Relaxed structures: CrO2

The outermost plane of O on both faces of a (001) film of CrO2 was replaced by S or Se. The film has 15 atoms in its cell. They relaxed, at the in-plane lattice that an earlier step gave it.

A (001) film of CrO2, about 7 Å thick, spin-polarized, relaxed in PBEsol (VASP):
15
Lattice="4.3966 0 0 0 4.3966 0 0 0 18.781" pbc="T T F"
O 3.235 1.162 6.272
O 1.162 3.235 6.272
Cr 0 0 6.701
O 0.87 0.87 7.948
Cr 2.198 2.198 7.851
O 3.527 3.527 7.948
Cr 0 0 9.391
O 3.057 1.339 9.391
O 1.339 3.057 9.391
O 0.87 0.87 10.833
O 3.527 3.527 10.833
Cr 2.198 2.198 10.93
Cr 0 0 12.08
O 3.235 1.162 12.509
O 1.162 3.235 12.509

A (001) film of CrO2, about 7 Å thick, spin-polarized, relaxed in PBE (SIESTA):
15
Lattice="4.3966 0 0 0 4.3966 0 0 0 18.781" pbc="T T F"
O 3.259 1.137 6.125
O 1.137 3.259 6.125
Cr 0 0 6.637
Cr 2.198 2.198 7.842
O 0.865 0.865 7.913
O 3.531 3.531 7.913
Cr 0 0 9.391
O 3.056 1.341 9.391
O 1.341 3.056 9.391
O 0.865 0.865 10.868
Cr 2.198 2.198 10.939
O 3.531 3.531 10.868
Cr 0 0 12.144
O 3.259 1.137 12.656
O 1.137 3.259 12.656

A (001) film of CrO2, about 7 Å thick, with S for the outermost O, spin-polarized, relaxed in PBEsol (VASP):
15
Lattice="4.3966 0 0 0 4.3966 0 0 0 19.2435" pbc="T T F"
S 3.128 1.268 5.917
S 1.268 3.128 5.917
Cr 0 0 6.902
O 0.876 0.876 8.147
Cr 2.198 2.198 8.124
O 3.521 3.521 8.147
Cr 0 0 9.622
O 3.06 1.337 9.622
O 1.337 3.06 9.622
O 0.876 0.876 11.096
Cr 2.198 2.198 11.12
O 3.521 3.521 11.096
Cr 0 0 12.342
S 3.128 1.268 13.327
S 1.268 3.128 13.327

A (001) film of CrO2, about 7 Å thick, with S for the outermost O, spin-polarized, relaxed in PBE (SIESTA):
15
Lattice="4.3966 0 0 0 4.3966 0 0 0 19.2435" pbc="T T F"
S 3.147 1.25 5.787
S 1.25 3.147 5.787
Cr 0 0 6.834
O 0.87 0.87 8.112
Cr 2.198 2.198 8.107
O 3.526 3.526 8.112
Cr 0 0 9.622
O 3.057 1.34 9.622
O 1.34 3.057 9.622
O 0.87 0.87 11.132
Cr 2.198 2.198 11.137
O 3.526 3.526 11.132
Cr 0 0 12.409
S 3.147 1.25 13.456
S 1.25 3.147 13.456

A (001) film of CrO2, about 7 Å thick, with Se for the outermost O, spin-polarized, relaxed in PBEsol (VASP):
15
Lattice="4.3966 0 0 0 4.3966 0 0 0 19.2435" pbc="T T F"
Se 3.167 1.23 5.603
Se 1.23 3.167 5.603
Cr 0 0 6.893
O 0.885 0.885 8.133
O 3.511 3.511 8.133
Cr 2.198 2.198 8.155
Cr 0 0 9.622
O 3.056 1.341 9.622
O 1.341 3.056 9.622
O 0.885 0.885 11.111
Cr 2.198 2.198 11.089
O 3.511 3.511 11.111
Cr 0 0 12.351
Se 3.167 1.23 13.641
Se 1.23 3.167 13.641

A (001) film of CrO2, about 7 Å thick, with Se for the outermost O, spin-polarized, relaxed in PBE (SIESTA):
15
Lattice="4.3966 0 0 0 4.3966 0 0 0 19.2435" pbc="T T F"
Se 3.189 1.207 5.408
Se 1.207 3.189 5.408
Cr 0 0 6.791
O 0.876 0.876 8.085
Cr 2.198 2.198 8.148
O 3.52 3.52 8.085
Cr 0 0 9.622
O 3.053 1.344 9.622
O 1.344 3.053 9.622
Cr 2.198 2.198 11.095
O 0.876 0.876 11.159
O 3.52 3.52 11.159
Cr 0 0 12.452
Se 3.189 1.207 13.836
Se 1.207 3.189 13.836
